Relaxed structures from a DFT study of Sb on Al's site in Al2O3 (R-3c); neutral

They can include metastable forms, forms that only their symmetry keeps from distorting, and reference structures, such as a clean host or a free molecule. Many lattices were held, and may come from another functional.

A supercell with the defect (31 Al, 48 O and 1 Sb atoms), relaxed in r2SCAN:
80
Lattice="-4.7539 -8.2341 0 -9.5079 0 0 -4.7539 -2.7447 -8.6536" pbc="T T T"
Al -14.262 -8.234 -8.415
Al -9.515 -8.157 -8.439
Al -7.195 -4.161 -8.439
Al -11.816 -4.15 -8.438
O -8.409 -9.276 -7.574
O -11.152 -8.37 -7.56
O -13.522 -6.841 -7.55
O -8.761 -6.703 -7.585
O -10.936 -5.53 -7.585
O -6.19 -5.472 -7.561
O -13.341 -4.548 -7.574
O -8.829 -4.232 -7.584
O -11.183 -2.622 -7.56
O -6.777 -2.641 -7.576
O -13.426 -9.57 -7.55
O -15.838 -8.288 -7.55
Sb -4.754 -2.743 -7.015
Al -11.875 -6.875 -6.728
Al -7.125 -6.846 -6.729
Al -9.525 -2.747 -6.729
Al -9.509 -5.489 -6.254
Al -11.971 -9.591 -6.227
Al -16.584 -9.54 -6.227
Al -14.233 -5.57 -6.227
O -14.98 -9.713 -5.376
O -10.309 -9.693 -5.356
O -12.624 -8.118 -5.375
O -7.848 -8.097 -5.377
O -15.183 -6.873 -5.375
O -10.423 -6.868 -5.41
O -12.596 -5.625 -5.376
O -7.857 -5.594 -5.41
O -5.468 -4.083 -5.356
O -10.245 -4.009 -5.411
O -12.747 -2.693 -5.354
O -8.08 -2.748 -5.377
Al -9.51 -8.225 -4.562
Al -11.877 -4.12 -4.562
Al -7.138 -4.123 -4.562
Al -14.262 -8.234 -4.532
Al -11.885 -6.86 -4.075
Al -7.134 -6.862 -4.075
Al -9.507 -2.746 -4.075
Al -4.754 -2.745 -4.107
O -3.825 -4.105 -3.254
O -6.397 -2.868 -3.254
O -4.041 -1.257 -3.254
O -10.981 -8.227 -3.22
O -6.207 -8.23 -3.22
O -13.533 -6.977 -3.219
O -8.791 -6.967 -3.249
O -11.148 -5.371 -3.249
O -6.404 -5.393 -3.22
O -8.587 -4.129 -3.25
O -11.142 -2.848 -3.22
O -8.786 -1.258 -3.219
Al -9.508 -5.49 -2.406
Al -4.736 -5.482 -2.413
Al -7.135 -1.392 -2.413
Al -2.393 -1.36 -2.413
Al -14.263 -8.234 -1.895
Al -9.526 -8.23 -1.939
Al -11.873 -4.104 -1.939
Al -7.127 -4.134 -1.94
O -7.888 -8.352 -1.127
O -10.24 -6.746 -1.089
O -12.797 -5.462 -1.127
O -8.055 -5.495 -1.09
O -10.23 -4.23 -1.089
O -5.478 -4.226 -1.09
O -7.842 -2.656 -1.128
O -3.111 -2.632 -1.09
O -5.675 -1.378 -1.089
O -12.627 -8.342 -1.022
O -5.481 -6.765 -1.023
O -10.42 -1.364 -1.024
Al -7.19 -6.871 -0.243
Al -11.865 -6.807 -0.243
Al -9.472 -2.791 -0.243
Al -4.755 -2.745 -0.241

A supercell with the defect (63 Al, 96 O and 1 Sb atoms), relaxed in r2SCAN:
160
Lattice="9.5079 -5.4894 -4.3268 0 10.9788 -4.3268 9.5079 5.4894 4.3268" pbc="T T T"
Sb 9.508 5.49 -7.013
Al 9.531 2.664 -6.233
Al 7.05 6.882 -6.233
Al 11.943 6.922 -6.233
O 8.78 -1.471 -5.411
O 8.577 1.352 -5.401
O 11.175 2.612 -5.388
O 8.792 4.154 -5.358
O 6.183 5.485 -5.388
O 11.022 5.537 -5.358
O 8.71 6.777 -5.358
O 13.557 6.752 -5.401
O 15.9 8.34 -5.411
O 6.39 8.365 -5.401
O 11.167 8.372 -5.388
O 3.843 9.6 -5.411
Al 9.52 0.018 -4.561
Al 7.121 4.107 -4.556
Al 11.899 4.113 -4.556
Al 4.763 8.215 -4.561
Al 9.505 8.248 -4.556
Al 14.241 8.236 -4.561
Al 9.501 -2.662 -4.114
Al 7.127 1.369 -4.082
Al 11.892 1.375 -4.088
Al 4.752 5.482 -4.088
Al 9.508 5.49 -4.095
Al 14.267 5.488 -4.082
Al 2.452 9.571 -4.114
Al 7.13 9.612 -4.082
Al 11.879 9.612 -4.088
Al 16.571 9.56 -4.114
O 10.62 -3.786 -3.252
O 10.239 -1.206 -3.252
O 12.812 0.008 -3.25
O 3.109 5.369 -3.25
O 3.344 8.205 -3.252
O 0.919 9.164 -3.252
O 14.941 9.47 -3.252
O 12.603 11.092 -3.25
O 16.985 11.09 -3.252
O 7.857 -2.867 -3.238
O 5.48 -1.246 -3.247
O 8.048 0.002 -3.243
O 5.479 1.264 -3.247
O 10.235 1.282 -3.247
O 7.853 2.847 -3.232
O 12.617 2.86 -3.244
O 5.677 4.112 -3.244
O 10.435 4.125 -3.241
O 15.181 4.113 -3.247
O 7.863 5.369 -3.241
O 12.625 5.377 -3.232
O 17.355 5.369 -3.247
O 5.501 6.963 -3.247
O 10.226 6.975 -3.241
O 14.99 6.969 -3.243
O 8.047 8.245 -3.232
O 12.788 8.223 -3.247
O 17.57 8.238 -3.238
O 5.486 9.497 -3.243
O 10.231 9.496 -3.244
O 3.097 11.098 -3.238
O 7.863 11.091 -3.247
O 5.689 12.346 -3.247
Al 7.131 -1.366 -2.403
Al 11.892 -1.36 -2.412
Al 4.755 2.747 -2.407
Al 14.259 2.745 -2.407
Al 9.509 2.755 -2.403
Al 2.385 6.85 -2.412
Al 7.139 6.856 -2.403
Al 11.876 6.858 -2.403
Al 16.634 6.859 -2.403
Al 4.759 10.976 -2.403
Al 9.51 10.977 -2.407
Al 14.248 10.979 -2.412
Al 4.758 0.002 -1.928
Al 9.509 0.013 -1.923
Al 14.249 0.006 -1.941
Al 2.388 4.126 -1.941
Al 7.136 4.117 -1.921
Al 11.883 4.122 -1.921
Al 16.636 4.12 -1.928
Al 4.764 8.227 -1.923
Al 9.505 8.23 -1.921
Al 14.251 8.229 -1.923
Al 7.13 12.347 -1.928
Al 11.887 12.337 -1.941
O 8.587 -1.366 -1.083
O 13.34 -1.36 -1.077
O 6.404 -0.107 -1.083
O 11.156 -0.1 -1.088
O 15.885 -0.114 -1.125
O 4.042 1.488 -1.086
O 8.78 1.489 -1.079
O 13.523 1.493 -1.098
O 6.222 2.744 -1.079
O 1.467 2.769 -1.125
O 10.96 2.753 -1.082
O 15.706 2.757 -1.086
O 4.039 4.011 -1.098
O 8.78 4.009 -1.074
O 13.529 4.017 -1.079
O 1.66 5.596 -1.077
O 6.412 5.6 -1.082
O 11.154 5.6 -1.074
O 15.907 5.6 -1.083
O 3.844 6.857 -1.088
O 8.59 6.86 -1.074
O 13.336 6.86 -1.079
O 6.407 8.12 -1.079
O 11.152 8.115 -1.082
O 15.906 8.12 -1.083
O 4.031 9.715 -1.083
O 8.773 9.708 -1.079
O 13.525 9.711 -1.088
O 6.213 10.976 -1.083
O 10.962 10.965 -1.098
O 8.775 12.224 -1.086
O 13.524 12.233 -1.077
O 11.172 13.814 -1.125
O 1.64 -0.105 -1.029
O 18.287 1.473 -1.029
O 8.597 15.1 -1.029
Al 11.88 1.377 -0.251
Al 4.761 5.492 -0.251
Al 11.883 9.6 -0.251
Al 2.415 1.431 -0.247
Al 7.139 1.368 -0.241
Al 16.57 1.376 -0.247
Al 9.508 5.49 -0.231
Al 14.262 5.499 -0.241
Al 7.123 9.602 -0.241
Al 9.539 13.662 -0.247
Al 9.508 2.746 0.242
Al 4.8 2.761 0.235
Al 14.226 2.777 0.235
Al 7.132 6.861 0.242
Al 11.884 6.861 0.242
Al 9.499 10.932 0.235
O 10.421 1.367 1.071
O 15.084 1.442 1.101
O 7.864 2.641 1.094
O 12.591 2.642 1.062
O 3.215 2.684 1.101
O 5.501 4.243 1.062
O 10.228 4.231 1.096
O 8.059 5.495 1.096
O 12.797 5.49 1.094
O 10.238 6.742 1.096
O 5.481 6.76 1.071
O 7.863 8.338 1.094
O 12.622 8.342 1.071
O 10.432 9.583 1.062
O 10.225 12.342 1.102
Al 7.127 4.13 1.916
Al 11.876 4.107 1.916
Al 9.521 8.231 1.916
Al 9.508 5.49 2.421

A supercell with the defect (31 Al, 48 O and 1 Sb atoms), relaxed in HSE06:
80
Lattice="-4.7509 -8.2288 0 -9.5018 0 0 -4.7509 -2.7429 -8.6486" pbc="T T T"
Al -14.253 -8.228 -8.413
Al -9.509 -8.152 -8.437
Al -7.189 -4.157 -8.438
Al -11.809 -4.146 -8.437
O -8.404 -9.273 -7.573
O -11.145 -8.365 -7.559
O -8.755 -6.698 -7.585
O -10.928 -5.526 -7.585
O -6.185 -5.469 -7.56
O -13.333 -4.542 -7.573
O -8.823 -4.23 -7.584
O -11.175 -2.62 -7.56
O -6.768 -2.639 -7.575
O -13.416 -9.564 -7.55
O -15.827 -8.282 -7.549
O -13.513 -6.836 -7.55
Sb -4.75 -2.741 -7.007
Al -11.867 -6.87 -6.731
Al -7.12 -6.841 -6.731
Al -9.518 -2.745 -6.731
Al -9.502 -5.485 -6.254
Al -11.963 -9.585 -6.228
Al -16.571 -9.533 -6.227
Al -14.223 -5.567 -6.228
O -14.97 -9.707 -5.376
O -10.299 -9.689 -5.363
O -12.615 -8.113 -5.376
O -7.842 -8.092 -5.377
O -15.172 -6.868 -5.376
O -10.415 -6.863 -5.411
O -12.588 -5.622 -5.377
O -7.851 -5.59 -5.412
O -5.464 -4.076 -5.362
O -10.238 -4.006 -5.413
O -12.741 -2.693 -5.361
O -8.075 -2.746 -5.377
Al -9.503 -8.22 -4.565
Al -11.869 -4.116 -4.565
Al -7.132 -4.12 -4.565
Al -14.252 -8.229 -4.534
Al -11.876 -6.855 -4.076
Al -7.129 -6.857 -4.077
Al -9.5 -2.745 -4.076
Al -4.75 -2.743 -4.106
O -8.785 -6.962 -3.252
O -11.14 -5.367 -3.252
O -8.581 -4.126 -3.252
O -3.821 -4.102 -3.258
O -6.392 -2.866 -3.258
O -4.038 -1.256 -3.258
O -10.973 -8.222 -3.223
O -6.202 -8.225 -3.221
O -13.523 -6.973 -3.221
O -6.398 -5.389 -3.223
O -11.134 -2.845 -3.223
O -8.78 -1.257 -3.221
Al -9.502 -5.486 -2.41
Al -4.732 -5.479 -2.417
Al -7.13 -1.391 -2.416
Al -2.39 -1.358 -2.417
Al -14.253 -8.229 -1.895
Al -9.52 -8.224 -1.942
Al -11.864 -4.101 -1.942
Al -7.121 -4.131 -1.942
O -7.882 -8.347 -1.131
O -10.234 -6.741 -1.093
O -12.788 -5.458 -1.132
O -8.049 -5.493 -1.093
O -10.222 -4.226 -1.093
O -5.473 -4.224 -1.094
O -7.835 -2.654 -1.132
O -3.108 -2.63 -1.094
O -5.671 -1.377 -1.093
O -12.618 -8.337 -1.025
O -5.476 -6.76 -1.026
O -10.413 -1.362 -1.026
Al -7.183 -6.867 -0.248
Al -11.858 -6.803 -0.247
Al -9.465 -2.787 -0.248
Al -4.751 -2.743 -0.247

A supercell with the defect (31 Al, 48 O and 1 Sb atoms), relaxed in PBEsol:
80
Lattice="-4.7727 -8.2666 0 -9.5455 0 0 -4.7727 -2.7555 -8.6721" pbc="T T T"
Al -9.555 -8.189 -8.459
Al -11.861 -4.163 -8.459
Al -7.221 -4.179 -8.46
Al -14.318 -8.266 -8.435
O -13.473 -9.607 -7.571
O -8.443 -9.315 -7.594
O -11.197 -8.404 -7.58
O -15.902 -8.324 -7.571
O -13.577 -6.864 -7.571
O -8.796 -6.729 -7.606
O -10.977 -5.551 -7.606
O -6.212 -5.495 -7.581
O -13.394 -4.564 -7.593
O -8.863 -4.25 -7.605
O -6.8 -2.651 -7.596
O -11.227 -2.63 -7.581
Sb -4.771 -2.754 -7.044
Al -11.923 -6.901 -6.75
Al -7.153 -6.875 -6.751
Al -9.559 -2.757 -6.751
Al -9.546 -5.511 -6.269
Al -16.649 -9.581 -6.239
Al -12.013 -9.628 -6.24
Al -14.291 -5.589 -6.24
O -15.035 -9.754 -5.392
O -10.351 -9.732 -5.368
O -12.672 -8.147 -5.392
O -7.878 -8.129 -5.393
O -15.246 -6.902 -5.391
O -10.465 -6.894 -5.426
O -12.645 -5.648 -5.393
O -7.887 -5.618 -5.427
O -5.488 -4.101 -5.368
O -10.283 -4.023 -5.427
O -8.112 -2.759 -5.393
O -12.796 -2.701 -5.366
Al -9.547 -8.258 -4.58
Al -11.923 -4.135 -4.579
Al -7.164 -4.14 -4.58
Al -14.318 -8.266 -4.55
Al -11.931 -6.886 -4.085
Al -7.162 -6.889 -4.086
Al -9.543 -2.757 -4.085
Al -4.772 -2.755 -4.122
O -8.826 -6.996 -3.26
O -11.192 -5.39 -3.261
O -8.618 -4.145 -3.261
O -3.837 -4.121 -3.266
O -6.422 -2.881 -3.265
O -4.059 -1.26 -3.265
O -11.022 -8.258 -3.23
O -6.229 -8.263 -3.231
O -13.587 -7.006 -3.23
O -6.43 -5.414 -3.23
O -11.184 -2.861 -3.229
O -8.821 -1.261 -3.23
Al -9.545 -5.511 -2.419
Al -4.754 -5.503 -2.427
Al -7.162 -1.398 -2.427
Al -2.401 -1.366 -2.427
Al -14.319 -8.266 -1.901
Al -9.562 -8.263 -1.945
Al -11.92 -4.121 -1.945
Al -7.155 -4.149 -1.946
O -7.916 -8.388 -1.133
O -10.278 -6.772 -1.096
O -12.85 -5.485 -1.133
O -8.088 -5.515 -1.096
O -10.269 -4.249 -1.096
O -5.499 -4.244 -1.098
O -7.871 -2.663 -1.134
O -3.122 -2.642 -1.098
O -5.698 -1.383 -1.097
O -12.676 -8.376 -1.026
O -5.501 -6.791 -1.027
O -10.461 -1.368 -1.028
Al -7.217 -6.897 -0.251
Al -11.91 -6.834 -0.251
Al -9.51 -2.802 -0.251
Al -4.773 -2.755 -0.25
